Monoclinic Sn3Si5C4 from first principles

This crystal was modelled from Ge3Si5C4 (Pm; itself made from Si by substitution) by replacing Ge by Sn.

Method
Structure relaxed by r2SCAN in the program VASP. Relaxed separately: PBE (VASP) and the machine-learned potential PET-MAD-S 1.6.

Computing times, on virtual CPUs of a shared server
Method | k-points | One run
r2SCAN (VASP) | 6×10×3 | not given
r2SCAN (GPAW) | 6×10×3 | 3 min on 8 CPUs
PBE (VASP) | 6×10×3 | not given
rSCAN (VASP) | 6×10×3 | not given
PET-MAD-S 1.6 | n/a | under 1 s on 1 CPU
One run is the wall time to compute the 12-atom cell from scratch, at fixed geometry with those k-points, plus any analysis of its bands, orbitals and charges, which differs between methods.

An atom moved by 0.8 Å as the cell relaxed, so its bonds may not be those that it was built with. The cell's proportions changed by 27% as it relaxed. A machine-learned potential finds that this structure, once disturbed, distorts and gains at least 133 meV per atom. The density of states is a broadened average over interpolated bands, and can be 20% or more from the value at the Fermi level itself. The formation energy's elemental references include diamond-cubic C.

Structure
The crystal is monoclinic (Pm). Its primitive cell in extended XYZ format, in Å:
12
Lattice="0 -0.6207 5.7995 2.9201 0 0 0 11.5021 -0.9173" pbc="T T T"
C 1.46 6.922 0.953
C 1.46 3.864 0.212
C 0 1.479 4.811
C 1.46 2.074 5.156
Si 0 -0.124 3.854
Si 0 9.018 3.431
Si 0 7.073 2.046
Si 0 5.336 3.637
Si 1.46 5.599 -0.332
Sn 1.46 0.464 1.595
Sn 1.46 9.077 -0.005
Sn 0 3.315 1.951

Stability
At 0 K, PET-MAD-S 1.6 finds it unstable against strain. In r2SCAN it is unstable against its elements.

Properties
Property | r2SCAN | PBE | PET-MAD-S 1.6
Formation energy (eV/atom) | 0.610 | 0.563 | 0.621
Volume per atom (Å³) | 16.09 | 16.40 | 16.09
Density of states within 0.4 eV of E_F (states/eV per atom) | 0.24 | 0.29 | n/a

It has no band gap in r2SCAN.